Relaxed structures: Au2Cu3

Films of Au2Cu3 with (0001) faces were cut to different thicknesses. Each has the bulk's composition, and bare surfaces. The in-plane lattice was held at the bulk's, and all atoms relaxed.

Au2Cu3 (R-3m), relaxed in PBEsol:
{"group": "R-3m", "cell": {"a": 4.853, "c": 10.723}, "sites": [["Au", "6c", 0, 0, 0.3735], ["Cu", "9d", 0, 0.5, 0.5]]}

Au2Cu3 (R-3m), relaxed in r2SCAN+rVV10:
{"group": "R-3m", "cell": {"a": 4.859, "c": 10.743}, "sites": [["Au", "6c", 0, 0, 0.3733], ["Cu", "9d", 0, 0.5, 0.5]]}

The (0001) surface of Au2Cu3 (R-3m), 3.6 Å film, relaxed in r2SCAN:
5
Lattice="4.8868 0 0 -2.4434 4.2321 0 0 0 15.7139" pbc="T T F"
Au 0 2.821 6.535
Cu 1.222 0.705 7.857
Cu 3.665 0.705 7.857
Cu 2.443 2.821 7.857
Au 0 2.821 9.179

The (0001) surface of Au2Cu3 (R-3m), 3.6 Å film, relaxed in PBEsol:
5
Lattice="4.8527 0 0 -2.4263 4.2025 0 0 0 15.7139" pbc="T T F"
Au 0 2.802 6.545
Cu 1.213 0.7 7.857
Cu 3.64 0.7 7.857
Cu 2.426 2.802 7.857
Au 0 2.802 9.168

The (0001) surface of Au2Cu3 (R-3m), 3.6 Å film, relaxed in r2SCAN+rVV10:
5
Lattice="4.8591 0 0 -2.4296 4.2081 0 0 0 15.7139" pbc="T T F"
Au 0 2.805 6.537
Cu 1.215 0.701 7.857
Cu 3.644 0.701 7.857
Cu 2.43 2.805 7.857
Au 0 2.805 9.177

The (0001) surface of Au2Cu3 (R-3m), 7.1 Å film, relaxed in r2SCAN:
10
Lattice="4.8868 0 0 -2.4434 4.2321 0 0 0 19.2882" pbc="T T F"
Au 0 2.821 6.672
Cu 1.23 0.71 7.716
Cu 3.657 0.71 7.716
Cu 2.443 2.812 7.716
Au 0 2.821 9.346
Au 0 0 9.942
Cu 2.443 0.01 11.572
Cu 1.23 2.111 11.572
Cu 3.657 2.111 11.572
Au 0 0 12.616

The (0001) surface of Au2Cu3 (R-3m), 7.1 Å film, relaxed in PBEsol:
10
Lattice="4.8527 0 0 -2.4263 4.2025 0 0 0 19.2882" pbc="T T F"
Au 0 2.802 6.68
Cu 1.221 0.705 7.741
Cu 3.632 0.705 7.741
Cu 2.426 2.793 7.741
Au 0 2.802 9.328
Au 0 0 9.96
Cu 2.426 0.009 11.547
Cu 1.221 2.097 11.547
Cu 3.632 2.097 11.547
Au 0 0 12.609

The (0001) surface of Au2Cu3 (R-3m), 7.1 Å film, relaxed in r2SCAN+rVV10:
10
Lattice="4.8591 0 0 -2.4296 4.2081 0 0 0 19.2882" pbc="T T F"
Au 0 2.805 6.666
Cu 1.223 0.706 7.736
Cu 3.636 0.706 7.736
Cu 2.43 2.796 7.736
Au 0 2.805 9.33
Au 0 0 9.958
Cu 2.43 0.01 11.552
Cu 1.223 2.099 11.552
Cu 3.636 2.099 11.552
Au 0 0 12.623

The (0001) surface of Au2Cu3 (R-3m), 10.7 Å film, relaxed in r2SCAN:
15
Lattice="4.8868 0 0 -2.4434 4.2321 0 0 0 22.8626" pbc="T T F"
Au 0 2.821 6.612
Cu 1.228 0.709 7.745
Cu 3.659 0.709 7.745
Cu 2.443 2.815 7.745
Au 0 2.821 9.26
Au 0 0 10.043
Cu 2.443 0 11.431
Cu -1.222 2.116 11.431
Cu 1.222 2.116 11.431
Au 0 0 12.82
Au 2.443 1.411 13.603
Cu 0 1.417 15.117
Cu -1.216 3.523 15.117
Cu 1.216 3.523 15.117
Au 2.443 1.411 16.25

The (0001) surface of Au2Cu3 (R-3m), 10.7 Å film, relaxed in PBEsol:
15
Lattice="4.8527 0 0 -2.4263 4.2025 0 0 0 22.8626" pbc="T T F"
Au 0 2.802 6.637
Cu 1.219 0.704 7.773
Cu 3.634 0.704 7.773
Cu 2.426 2.795 7.773
Au 0 2.802 9.267
Au 0 0 10.055
Cu 2.426 0 11.431
Cu -1.213 2.101 11.431
Cu 1.213 2.101 11.431
Au 0 0 12.807
Au 2.426 1.401 13.595
Cu 0 1.407 15.089
Cu -1.208 3.499 15.089
Cu 1.208 3.499 15.089
Au 2.426 1.401 16.225

The (0001) surface of Au2Cu3 (R-3m), 10.7 Å film, relaxed in r2SCAN+rVV10:
15
Lattice="4.8591 0 0 -2.4296 4.2081 0 0 0 22.8626" pbc="T T F"
Au 0 2.805 6.617
Cu 1.221 0.705 7.763
Cu 3.638 0.705 7.763
Cu 2.43 2.798 7.763
Au 0 2.805 9.261
Au 0 0 10.05
Cu 2.43 0 11.431
Cu -1.215 2.104 11.431
Cu 1.215 2.104 11.431
Au 0 0 12.812
Au 2.43 1.403 13.601
Cu 0 1.41 15.099
Cu -1.209 3.503 15.099
Cu 1.209 3.503 15.099
Au 2.43 1.403 16.245

The (0001) surface of Au2Cu3 (R-3m), 14.3 Å film, relaxed in r2SCAN:
20
Lattice="4.8868 0 0 -2.4434 4.2321 0 0 0 26.437" pbc="T T F"
Au 0 2.821 6.608
Cu 1.227 0.709 7.762
Cu 3.66 0.709 7.762
Cu 2.443 2.815 7.762
Au 0 2.821 9.247
Au 0 0 10.044
Cu 2.443 0.002 11.43
Cu 1.223 2.115 11.43
Cu 3.663 2.115 11.43
Au 0 0 12.787
Au 2.443 1.411 13.65
Cu 0 1.409 15.007
Cu -1.223 3.528 15.007
Cu 1.223 3.528 15.007
Au 2.443 1.411 16.393
Au 0 2.821 17.19
Cu 1.216 0.702 18.675
Cu 3.671 0.702 18.675
Cu 2.443 2.828 18.675
Au 0 2.821 19.829

The (0001) surface of Au2Cu3 (R-3m), 14.3 Å film, relaxed in PBEsol:
20
Lattice="4.8527 0 0 -2.4263 4.2025 0 0 0 26.437" pbc="T T F"
Au 0 2.802 6.645
Cu 1.219 0.704 7.796
Cu 3.634 0.704 7.796
Cu 2.426 2.795 7.796
Au 0 2.802 9.265
Au 0 0 10.065
Cu 2.426 0.001 11.44
Cu 1.214 2.101 11.44
Cu 3.638 2.101 11.44
Au 0 0 12.787
Au 2.426 1.401 13.65
Cu 0 1.399 14.997
Cu -1.214 3.503 14.997
Cu 1.214 3.503 14.997
Au 2.426 1.401 16.372
Au 0 2.802 17.172
Cu 1.208 0.697 18.641
Cu 3.645 0.697 18.641
Cu 2.426 2.808 18.641
Au 0 2.802 19.792

The (0001) surface of Au2Cu3 (R-3m), 14.3 Å film, relaxed in r2SCAN+rVV10:
20
Lattice="4.8591 0 0 -2.4296 4.2081 0 0 0 26.437" pbc="T T F"
Au 0 2.805 6.622
Cu 1.221 0.705 7.786
Cu 3.638 0.705 7.786
Cu 2.43 2.798 7.786
Au 0 2.805 9.255
Au 0 0 10.059
Cu 2.43 0.001 11.435
Cu 1.216 2.103 11.435
Cu 3.643 2.103 11.435
Au 0 0 12.789
Au 2.43 1.403 13.648
Cu 0 1.401 15.002
Cu -1.216 3.508 15.002
Cu 1.216 3.508 15.002
Au 2.43 1.403 16.378
Au 0 2.805 17.182
Cu 1.209 0.698 18.651
Cu 3.65 0.698 18.651
Cu 2.43 2.812 18.651
Au 0 2.805 19.815
